Relaxed structures: BaAl2O4

In BaAl2O4, a fraction x of the Al atoms was replaced by Ga. Every composition used one cell of 14 atoms with 4 of these sites, and the atoms and the lattice relaxed.

BaAl2O4 (P6322), relaxed in HSE06 (our DFT code):
{"group": "P6_322", "cell": {"a": 5.208, "c": 8.885}, "sites": [["Al", "4f", "1/3", "2/3", 0.0541], ["Ba", "2b", 0, 0, 0.25], ["O", "2c", "1/3", "2/3", 0.25], ["O", "6g", 0, 0.3546, 0.5]]}

BaAl2O4 (P6322), relaxed in PBEsol (our DFT code):
{"group": "P6_322", "cell": {"a": 5.184, "c": 8.876}, "sites": [["Al", "4f", "1/3", "2/3", 0.0534], ["Ba", "2b", 0, 0, 0.25], ["O", "2c", "1/3", "2/3", 0.25], ["O", "6g", 0, 0.3476, 0.5]]}

BaAl2O4 (P6322), relaxed in SOGGA11 (VASP):
{"group": "P6_322", "cell": {"a": 5.3, "c": 9.031}, "sites": [["Al", "4f", "1/3", "2/3", 0.0554], ["Ba", "2b", 0, 0, 0.25], ["O", "2c", "1/3", "2/3", 0.25], ["O", "6g", 0, 0.365, 0.5]]}

Ba2Al3GaO8 (P3), relaxed in PBEsol (our DFT code):
{"group": "P3", "cell": {"a": 5.21, "c": 8.93}, "sites": [["Al", "1b", "1/3", "2/3", 0.4488], ["Al", "1c", "2/3", "1/3", 0.5539], ["Al", "1c", "2/3", "1/3", 0.9446], ["Ba", "1a", 0, 0, 0.2503], ["Ba", "1a", 0, 0, 0.7476], ["Ga", "1b", "1/3", "2/3", 0.0493], ["O", "1b", "1/3", "2/3", 0.2537], ["O", "1c", "2/3", "1/3", 0.7495], ["O", "3d", 0.0001, 0.3496, 0.5018], ["O", "3d", 0.3403, 0.3291, 0.999]]}

Ba2Al3GaO8 (P3), relaxed in r2SCAN (our DFT code):
{"group": "P3", "cell": {"a": 5.23, "c": 8.953}, "sites": [["Al", "1b", "1/3", "2/3", 0.4483], ["Al", "1c", "2/3", "1/3", 0.5546], ["Al", "1c", "2/3", "1/3", 0.9437], ["Ba", "1a", 0, 0, 0.2505], ["Ba", "1a", 0, 0, 0.7478], ["Ga", "1b", "1/3", "2/3", 0.0502], ["O", "1b", "1/3", "2/3", 0.254], ["O", "1c", "2/3", "1/3", 0.7495], ["O", "3d", 0.0001, 0.3557, 0.5018], ["O", "3d", 0.346, 0.3348, 0.9987]]}

Ba2Al3GaO8 (P3), relaxed in SOGGA11 (VASP):
{"group": "P3", "cell": {"a": 5.337, "c": 9.103}, "sites": [["Al", "1b", "1/3", "2/3", 0.4472], ["Al", "1c", "2/3", "1/3", 0.5561], ["Al", "1c", "2/3", "1/3", 0.9422], ["Ba", "1a", 0, 0, 0.2498], ["Ba", "1a", 0, 0, 0.7476], ["Ga", "1b", "1/3", "2/3", 0.0518], ["O", "1b", "1/3", "2/3", 0.2546], ["O", "1c", "2/3", "1/3", 0.7496], ["O", "3d", 0.0001, 0.3686, 0.502], ["O", "3d", 0.3565, 0.3448, 0.9984]]}

BaAlGaO4 (P63), unstable to distortion according to a learned potential, relaxed in PBEsol (our DFT code):
{"group": "P6_3", "cell": {"a": 5.236, "c": 8.982}, "sites": [["Al", "2b", "1/3", "2/3", 0.0532], ["Ba", "2a", 0, 0, 0.2517], ["Ga", "2b", "1/3", "2/3", 0.4504], ["O", "2b", "1/3", "2/3", 0.2468], ["O", "6c", 0.0113, 0.6691, 0.9993]]}

BaAlGaO4 (P63), unstable to distortion according to a learned potential, relaxed in r2SCAN (our DFT code):
{"group": "P6_3", "cell": {"a": 5.256, "c": 9.009}, "sites": [["Al", "2b", "1/3", "2/3", 0.0539], ["Ba", "2a", 0, 0, 0.2515], ["Ga", "2b", "1/3", "2/3", 0.4494], ["O", "2b", "1/3", "2/3", 0.2467], ["O", "6c", 0.0112, 0.6633, 0.9995]]}

BaAlGaO4 (P63), unstable to distortion according to a learned potential, relaxed in SOGGA11 (VASP):
{"group": "P6_3", "cell": {"a": 5.377, "c": 9.176}, "sites": [["Al", "2b", "1/3", "2/3", 0.0554], ["Ba", "2a", 0, 0, 0.2517], ["Ga", "2b", "1/3", "2/3", 0.4476], ["O", "2b", "1/3", "2/3", 0.246], ["O", "6c", 0.0116, 0.6517, 0.9998]]}

Ba2AlGa3O8 (P3), unstable to distortion according to a learned potential, relaxed in PBEsol (our DFT code):
{"group": "P3", "cell": {"a": 5.263, "c": 9.039}, "sites": [["Al", "1a", 0, 0, 0.9463], ["Ba", "1b", "1/3", "2/3", 0.2476], ["Ba", "1b", "1/3", "2/3", 0.751], ["Ga", "1a", 0, 0, 0.5517], ["Ga", "1c", "2/3", "1/3", 0.0472], ["Ga", "1c", "2/3", "1/3", 0.451], ["O", "1a", 0, 0, 0.7538], ["O", "1c", "2/3", "1/3", 0.2493], ["O", "3d", 0.0006, 0.6777, 0.999], ["O", "3d", 0.0092, 0.3427, 0.5017]]}

Ba2AlGa3O8 (P3), unstable to distortion according to a learned potential, relaxed in r2SCAN (our DFT code):
{"group": "P3", "cell": {"a": 5.283, "c": 9.07}, "sites": [["Al", "1a", 0, 0, 0.9457], ["Ba", "1b", "1/3", "2/3", 0.2478], ["Ba", "1b", "1/3", "2/3", 0.751], ["Ga", "1a", 0, 0, 0.5528], ["Ga", "1c", "2/3", "1/3", 0.048], ["Ga", "1c", "2/3", "1/3", 0.4501], ["O", "1a", 0, 0, 0.754], ["O", "1c", "2/3", "1/3", 0.2493], ["O", "3d", 0.0036, 0.337, 0.5017], ["O", "3d", 0.3223, 0.317, 0.9988]]}

Ba2AlGa3O8 (P3), unstable to distortion according to a learned potential, relaxed in SOGGA11 (VASP) (doubtful: this method may have relaxed the cell to another structure than the given one):
{"group": "P3", "cell": {"a": 5.473, "c": 9.434}, "sites": [["Al", "1a", 0, 0, 0.9345], ["Ba", "1b", "1/3", "2/3", 0.2979], ["Ba", "1b", "1/3", "2/3", 0.8003], ["Ga", "1a", 0, 0, 0.5548], ["Ga", "1c", "2/3", "1/3", 0.0473], ["Ga", "1c", "2/3", "1/3", 0.4413], ["O", "1a", 0, 0, 0.7488], ["O", "1c", "2/3", "1/3", 0.2435], ["O", "3d", 0.3254, 0.2937, 0.9856], ["O", "3d", 0.3304, 0.0163, 0.4916]]}

BaGa2O4 (P6322), unstable to distortion according to a learned potential, relaxed in PBEsol (our DFT code):
{"group": "P6_322", "cell": {"a": 5.29, "c": 9.094}, "sites": [["Ba", "2b", 0, 0, 0.25], ["Ga", "4f", "1/3", "2/3", 0.0493], ["O", "2c", "1/3", "2/3", 0.25], ["O", "6g", 0, 0.3257, 0.5]]}

BaGa2O4 (P6322), unstable to distortion according to a learned potential, relaxed in r2SCAN (our DFT code):
{"group": "P6_322", "cell": {"a": 5.311, "c": 9.128}, "sites": [["Ba", "2b", 0, 0, 0.25], ["Ga", "4f", "1/3", "2/3", 0.0502], ["O", "2c", "1/3", "2/3", 0.25], ["O", "6g", 0, 0.3315, 0.5]]}

BaGa2O4 (P6322), unstable to distortion according to a learned potential, relaxed in SOGGA11 (VASP):
{"group": "P6_322", "cell": {"a": 5.467, "c": 9.331}, "sites": [["Ba", "2b", 0, 0, 0.25], ["Ga", "4f", "1/3", "2/3", 0.0528], ["O", "2c", "1/3", "2/3", 0.25], ["O", "6g", 0, 0.3451, 0.5]]}
